Relaxed structures: ScGe2SbTe5

One point defect at a time was put into ScGe2SbTe5: Sb vacancy; Te vacancy (next to 3 Sc). The perfect cell has 36 atoms. Its lattice was held, and the atoms relaxed.

ScGe2SbTe5 (P3m1), relaxed in r2SCAN+rVV10:
{"group": "P3m1", "cell": {"a": 4.199, "c": 17.062}, "sites": [["Ge", "1b", "1/3", "2/3", 0.1025], ["Ge", "1c", "2/3", "1/3", 0.9002], ["Sb", "1a", 0, 0, 0.3211], ["Sc", "1a", 0, 0, 0.6843], ["Te", "1a", 0, 0, 0.9936], ["Te", "1b", "1/3", "2/3", 0.4194], ["Te", "1b", "1/3", "2/3", 0.7902], ["Te", "1c", "2/3", "1/3", 0.1946], ["Te", "1c", "2/3", "1/3", 0.5941]]}

A neutral Sb vacancy in ScGe2SbTe5 (P3m1), 36-atom cell, relaxed in r2SCAN+rVV10:
{"group": "P3m1", "cell": {"a": 8.399, "c": 17.062}, "sites": [["Ge", "1b", "1/3", "2/3", 0.0975], ["Ge", "1c", "2/3", "1/3", 0.8887], ["Ge", "3d", 0.1635, 0.327, 0.8895], ["Ge", "3d", 0.3355, 0.1678, 0.0986], ["Sb", "3d", 0.0108, 0.5054, 0.6642], ["Sc", "1a", 0, 0, 0.3202], ["Sc", "3d", 0.0018, 0.5009, 0.3202], ["Te", "1a", 0, 0, 0.0105], ["Te", "1b", "1/3", "2/3", 0.4116], ["Te", "1b", "1/3", "2/3", 0.8041], ["Te", "1c", "2/3", "1/3", 0.2207], ["Te", "1c", "2/3", "1/3", 0.5717], ["Te", "3d", 0.1582, 0.3165, 0.5813], ["Te", "3d", 0.1664, 0.3327, 0.2201], ["Te", "3d", 0.3305, 0.1653, 0.8039], ["Te", "3d", 0.3333, 0.1666, 0.4128], ["Te", "3d", 0.5003, 0.0006, 0.0102]]}

A neutral Sb vacancy in ScGe2SbTe5 (P3m1), 36-atom cell, relaxed in rVV10:
{"group": "P3m1", "cell": {"a": 8.569, "c": 17.271}, "sites": [["Ge", "1b", "1/3", "2/3", 0.0984], ["Ge", "1c", "2/3", "1/3", 0.885], ["Ge", "3d", 0.1634, 0.3268, 0.886], ["Ge", "3d", 0.3358, 0.1679, 0.0991], ["Sb", "3d", 0.0101, 0.505, 0.6612], ["Sc", "1a", 0, 0, 0.3224], ["Sc", "3d", 0.0017, 0.5009, 0.3231], ["Te", "1a", 0, 0, 0.0115], ["Te", "1b", "1/3", "2/3", 0.4154], ["Te", "1b", "1/3", "2/3", 0.8015], ["Te", "1c", "2/3", "1/3", 0.2271], ["Te", "1c", "2/3", "1/3", 0.5697], ["Te", "3d", 0.157, 0.314, 0.5772], ["Te", "3d", 0.1668, 0.3335, 0.2262], ["Te", "3d", 0.3304, 0.1652, 0.8002], ["Te", "3d", 0.3326, 0.1663, 0.4147], ["Te", "3d", 0.5003, 0.0005, 0.0111]]}

A neutral Te vacancy (next to 3 Sc) in ScGe2SbTe5 (P3m1), 36-atom cell, relaxed in r2SCAN+rVV10:
{"group": "P3m1", "cell": {"a": 8.399, "c": 17.062}, "sites": [["Ge", "1b", "1/3", "2/3", 0.1018], ["Ge", "1c", "2/3", "1/3", 0.8923], ["Ge", "3d", 0.1662, 0.3325, 0.8924], ["Ge", "3d", 0.3303, 0.1652, 0.0947], ["Sb", "1a", 0, 0, 0.6714], ["Sb", "3d", 0.002, 0.501, 0.6753], ["Sc", "1a", 0, 0, 0.3192], ["Sc", "3d", 0.51, 0.0201, 0.3152], ["Te", "1a", 0, 0, 0.0057], ["Te", "1b", "1/3", "2/3", 0.8052], ["Te", "1c", "2/3", "1/3", 0.2129], ["Te", "1c", "2/3", "1/3", 0.5801], ["Te", "3d", 0.0003, 0.5002, 0.0088], ["Te", "3d", 0.1714, 0.3428, 0.2224], ["Te", "3d", 0.1744, 0.3488, 0.5757], ["Te", "3d", 0.3309, 0.1655, 0.8042], ["Te", "3d", 0.3342, 0.1671, 0.4119]]}

A neutral Te vacancy (next to 3 Sc) in ScGe2SbTe5 (P3m1), 36-atom cell, relaxed in rVV10:
{"group": "P3m1", "cell": {"a": 8.569, "c": 17.271}, "sites": [["Ge", "1a", 0, 0, 0.1036], ["Ge", "1b", "1/3", "2/3", 0.889], ["Ge", "3d", 0.3344, 0.1672, 0.89], ["Ge", "3d", 0.5017, 0.0034, 0.0975], ["Sb", "1c", "2/3", "1/3", 0.6622], ["Sb", "3d", 0.165, 0.33, 0.6673], ["Sc", "1c", "2/3", "1/3", 0.3236], ["Sc", "3d", 0.1781, 0.3562, 0.3196], ["Te", "1a", 0, 0, 0.8031], ["Te", "1b", "1/3", "2/3", 0.2189], ["Te", "1b", "1/3", "2/3", 0.5736], ["Te", "1c", "2/3", "1/3", 0.0088], ["Te", "3d", 0.0012, 0.5006, 0.4159], ["Te", "3d", 0.1665, 0.333, 0.0122], ["Te", "3d", 0.3142, 0.1571, 0.5668], ["Te", "3d", 0.3226, 0.1613, 0.2314], ["Te", "3d", 0.5014, 0.0028, 0.8017]]}
